Relaxed structures: PtPd2Bi3

Films of PtPd2Bi3 with (11-20) faces were cut to different thicknesses. Each has the bulk's composition, and bare surfaces. Indices refer to the conventional cell of the ordered crystal (R-3c). On the hexagonal axes of the simpler crystal in which Pd and Pt aren't told apart, (11-20) is of the type {10-10}. The in-plane lattice was held at the bulk's, and all atoms relaxed.

The (11-20) surface of PtPd2Bi3 (R-3c), 3.7 Å film, relaxed in PBEsol (VASP):
12
Lattice="7.0336 0.0005 0 -0.8524 10.2082 0 0 0 15.4939" pbc="T T F"
Bi 1.141 0.879 6.724
Bi 5.466 4.225 6.724
Bi 2.878 7.656 6.7
Pd 5.706 1.657 7.62
Pd 0.901 3.448 7.62
Pt 3.517 0 7.747
Pt 3.091 5.104 7.747
Pd 5.28 6.761 7.873
Pd 0.475 8.552 7.873
Bi 3.304 2.552 8.794
Bi 0.715 5.983 8.77
Bi 5.04 9.329 8.77

The (11-20) surface of PtPd2Bi3 (R-3c), 7.4 Å film, relaxed in PBEsol (VASP):
24
Lattice="7.0336 0.0005 0 -0.8524 10.2082 0 0 0 19.2177" pbc="T T F"
Bi 2.878 7.656 6.65
Bi 1.173 0.864 6.652
Bi 5.434 4.241 6.652
Pd 5.729 1.707 7.748
Pd 0.879 3.398 7.748
Pd 5.272 6.804 7.835
Pd 0.483 8.509 7.835
Pt 3.099 5.118 7.85
Pt 2.656 10.194 7.85
Bi 0.65 5.941 8.843
Bi 5.105 9.372 8.843
Bi 3.304 2.552 8.917
Bi -0.213 2.552 10.3
Bi 4.167 5.941 10.375
Bi 1.588 9.371 10.375
Pt -0.417 5.118 11.367
Pd 1.755 6.804 11.383
Pd 4 8.509 11.383
Pt 6.173 10.195 11.367
Pd 2.212 1.707 11.47
Pd 4.396 3.398 11.47
Bi 4.69 0.864 12.566
Bi 1.917 4.241 12.566
Bi -0.639 7.656 12.568

The (11-20) surface of PtPd2Bi3 (R-3c), 11.2 Å film, relaxed in PBEsol (VASP):
36
Lattice="7.0336 0.0005 0 -0.8524 10.2082 0 0 0 22.9415" pbc="T T F"
Bi 1.16 0.852 6.683
Bi 5.448 4.252 6.683
Bi 2.878 7.656 6.664
Pd 5.731 1.701 7.778
Pd 0.877 3.404 7.778
Pd 5.281 6.809 7.822
Pd 0.474 8.504 7.822
Pt 3.086 5.121 7.851
Pt 2.669 10.192 7.851
Bi 3.304 2.552 8.912
Bi 0.65 5.95 8.907
Bi 5.105 9.363 8.907
Bi -0.213 2.552 10.242
Bi 4.192 5.964 10.296
Bi 1.563 9.349 10.296
Pt 0 0 11.471
Pd 2.199 1.707 11.469
Pd 4.408 3.398 11.469
Pt -0.426 5.104 11.471
Pd 1.773 6.811 11.472
Pd 3.982 8.502 11.472
Bi 4.619 0.86 12.645
Bi 1.989 4.245 12.645
Bi -0.639 7.656 12.7
Bi 1.076 0.846 14.035
Bi 5.531 4.259 14.035
Bi 2.878 7.656 14.03
Pt 3.512 0.017 15.09
Pd 5.707 1.705 15.119
Pd 0.9 3.4 15.119
Pt 3.095 5.088 15.09
Pd 5.304 6.805 15.164
Pd 0.451 8.508 15.164
Bi 3.304 2.552 16.278
Bi 0.734 5.956 16.259
Bi 5.021 9.357 16.259
